Relaxed structures: Zr3GeO8

Hydrostatic pressure was applied to Zr3GeO8. The atoms and the lattice relaxed at each pressure.

Zr3GeO8 (I-42m), at 1.5 GPa, relaxed in HSE06 (VASP):
{"group": "I-42m", "cell": {"a": 4.994, "c": 10.424}, "sites": [["Ge", "2b", 0, 0, 0.5], ["O", "8i", 0.1965, 0.1965, 0.8408], ["O", "8i", 0.2131, 0.2131, 0.5893], ["Zr", "2a", 0, 0, 0], ["Zr", "4d", 0, 0.5, 0.25]]}

Zr3GeO8 (I-42m), at 1.5 GPa, relaxed in PBEsol (VASP):
{"group": "I-42m", "cell": {"a": 4.993, "c": 10.4}, "sites": [["Ge", "2b", 0, 0, 0.5], ["O", "8i", 0.1977, 0.1977, 0.8418], ["O", "8i", 0.2144, 0.2144, 0.5907], ["Zr", "2a", 0, 0, 0], ["Zr", "4d", 0, 0.5, 0.25]]}

Zr3GeO8 (I-42m), at 1.5 GPa, relaxed in r2SCAN (VASP):
{"group": "I-42m", "cell": {"a": 5.01, "c": 10.463}, "sites": [["Ge", "2b", 0, 0, 0.5], ["O", "8i", 0.1966, 0.1966, 0.8408], ["O", "8i", 0.2135, 0.2135, 0.5894], ["Zr", "2a", 0, 0, 0], ["Zr", "4d", 0, 0.5, 0.25]]}

Zr3GeO8 (I-42m), at 3 GPa, relaxed in HSE06 (VASP):
{"group": "I-42m", "cell": {"a": 4.984, "c": 10.394}, "sites": [["Ge", "2b", 0, 0, 0.5], ["O", "8i", 0.1968, 0.1968, 0.8412], ["O", "8i", 0.2131, 0.2131, 0.5897], ["Zr", "2a", 0, 0, 0], ["Zr", "4d", 0, 0.5, 0.25]]}

Zr3GeO8 (I-42m), at 3 GPa, relaxed in PBEsol (VASP):
{"group": "I-42m", "cell": {"a": 4.983, "c": 10.37}, "sites": [["Ge", "2b", 0, 0, 0.5], ["O", "8i", 0.198, 0.198, 0.8422], ["O", "8i", 0.2144, 0.2144, 0.591], ["Zr", "2a", 0, 0, 0], ["Zr", "4d", 0, 0.5, 0.25]]}

Zr3GeO8 (I-42m), at 3 GPa, relaxed in r2SCAN (VASP):
{"group": "I-42m", "cell": {"a": 5.0, "c": 10.433}, "sites": [["Ge", "2b", 0, 0, 0.5], ["O", "8i", 0.1969, 0.1969, 0.8412], ["O", "8i", 0.2135, 0.2135, 0.5897], ["Zr", "2a", 0, 0, 0], ["Zr", "4d", 0, 0.5, 0.25]]}

Zr3GeO8 (I-42m), at 4.5 GPa, relaxed in HSE06 (VASP):
{"group": "I-42m", "cell": {"a": 4.975, "c": 10.366}, "sites": [["Ge", "2b", 0, 0, 0.5], ["O", "8i", 0.1972, 0.1972, 0.8416], ["O", "8i", 0.2131, 0.2131, 0.59], ["Zr", "2a", 0, 0, 0], ["Zr", "4d", 0, 0.5, 0.25]]}

Zr3GeO8 (I-42m), at 4.5 GPa, relaxed in PBEsol (VASP):
{"group": "I-42m", "cell": {"a": 4.974, "c": 10.342}, "sites": [["Ge", "2b", 0, 0, 0.5], ["O", "8i", 0.1984, 0.1984, 0.8425], ["O", "8i", 0.2143, 0.2143, 0.5914], ["Zr", "2a", 0, 0, 0], ["Zr", "4d", 0, 0.5, 0.25]]}

Zr3GeO8 (I-42m), at 4.5 GPa, relaxed in r2SCAN (VASP):
{"group": "I-42m", "cell": {"a": 4.991, "c": 10.404}, "sites": [["Ge", "2b", 0, 0, 0.5], ["O", "8i", 0.1973, 0.1973, 0.8415], ["O", "8i", 0.2134, 0.2134, 0.5901], ["Zr", "2a", 0, 0, 0], ["Zr", "4d", 0, 0.5, 0.25]]}
